Crystal record: Zn4Sn3S5Se2 (R3m)

Zn4Sn3S5Se2 was modelled from Pb4Sn3S5Se2 (R3m; itself made from PbS by substitution) by replacing Pb by Zn.

Method
VASP relaxed the cell in PBE, with PBE PAW potentials (S, Zn, Se, Sn_d), a 500 eV cutoff, Gaussian smearing of 0.1 eV.

Computing times, on virtual CPUs of a shared server
Method | k-points | One run
PBE (VASP) | 9×9×9 | 3.4 min on 12 CPUs
One run is the wall time to compute the 14-atom cell from scratch, at fixed geometry with those k-points, plus any analysis of its bands, orbitals and charges, which differs between methods.

A machine-learned potential finds that this structure, once disturbed, distorts and gains at least 119 meV per atom. The density of states is a broadened average over interpolated bands, and can be 20% or more from the value at the Fermi level itself. The formation energy's elemental references include the S8 molecule.

Structure
The crystal is trigonal (R3m). Its primitive cell in POSCAR format:
Zn4Sn3S5Se2
1.0
-1.9308 -3.3442 0
-3.8616 0 0
1.9308 1.1147 -22.4894
S Se Sn Zn
5 2 3 4
Direct
0.9251 0.9251 0.7754
0.216 0.216 0.6479
0.7837 0.7837 0.3511
0.0768 0.0768 0.2303
0.3567 0.3567 0.0701
0.6346 0.6346 0.9038
0.5064 0.5064 0.5193
0.9964 0.9964 0.9893
0.1448 0.1448 0.4345
0.7167 0.7167 0.1501
0.2786 0.2786 0.8358
0.5706 0.5706 0.7117
0.8626 0.8626 0.5879
0.431 0.431 0.293

Properties
Property | PBE
Formation energy (eV/atom) | −0.395
Volume per atom (Å³) | 20.74
Density of states within 0.4 eV of E_F (states/eV per atom) | 0.13

It has no band gap in PBE. The machine-learned potential SevenNet-l3i5 has no result, as it relaxes the crystal to another structure.